Relaxed structures: Mo5Se8Te2

The amount of Sc in a sheet of Mo5Se8Te2 was varied, by putting it in place of one Mo atom (site 4 of 5) in cells of 30 and 15 atoms. In each cell the atoms and the in-plane lattice relaxed.

A sheet of Mo5Se8Te2, relaxed in PBEsol:
15
Lattice="-3.3123 0 0 1.6561 -14.3039 0 0 0 16.865" pbc="T T F"
Te 0 -9.546 6.513
Se -1.656 -6.609 6.717
Se 0 -3.789 6.769
Se -1.656 -0.973 6.815
Se -1.656 -12.46 6.858
Mo -1.656 -10.484 8.424
Mo 0 -7.572 8.356
Mo -1.656 -4.753 8.41
Mo 0 -13.405 8.491
Mo 0 -1.929 8.456
Se 0 -9.464 10.013
Se -1.656 -6.669 10.03
Se 0 -3.846 10.08
Se -1.656 -1.018 10.125
Te -1.656 -12.378 10.356

Sc substituting for Mo (site 4 of 5) in a sheet of Mo5Se8Te2, 10% Sc, spin-polarized, relaxed in PBEsol:
30
Lattice="-1.6816 -14.4862 0 6.7198 0.0008 0 0 0 16.865" pbc="T T F"
Te 0.011 -9.718 6.52
Te 3.348 -9.71 6.524
Se 5.04 -6.821 6.723
Se 1.677 -6.697 6.737
Se 0.066 -3.75 6.779
Se 3.293 -3.748 6.779
Se 1.678 -0.89 6.774
Se 1.692 -12.639 6.856
Se 5.026 -12.619 6.866
Se 5.041 -1.013 6.856
Mo 1.679 -10.671 8.418
Mo 5.04 -10.638 8.422
Mo 0.024 -7.735 8.356
Mo 3.332 -7.727 8.357
Mo 1.68 -4.797 8.41
Sc 5.038 -4.813 8.415
Mo 3.359 -13.582 8.494
Mo -0.001 -13.548 8.49
Mo 0.103 -1.882 8.458
Mo 3.256 -1.88 8.458
Se 0.017 -9.638 9.997
Se 3.341 -9.632 9.994
Se 5.04 -6.88 10.024
Se 1.677 -6.749 10.013
Se 0.071 -3.801 10.078
Se 3.288 -3.798 10.079
Se 5.041 -1.054 10.086
Se 1.678 -0.934 10.165
Te 5.033 -12.535 10.348
Te 1.686 -12.551 10.354

Sc substituting for Mo (site 4 of 5) in a sheet of Mo5Se8Te2, 20% Sc, spin-polarized, relaxed in PBEsol:
15
Lattice="-3.3371 0 0 1.6686 -14.7753 0 0 0 16.865" pbc="T T F"
Te 0 -9.971 6.499
Se -1.669 -7.008 6.741
Se 0 -3.702 6.734
Se -1.669 -0.912 6.801
Se -1.669 -12.874 6.856
Mo -1.669 -10.895 8.418
Mo 0 -8.025 8.36
Sc -1.669 -4.905 8.415
Mo 0 -13.819 8.488
Mo 0 -1.804 8.459
Se 0 -9.894 10.02
Se -1.669 -7.055 10.009
Se 0 -3.746 10.132
Se -1.669 -0.951 10.135
Te -1.669 -12.791 10.348
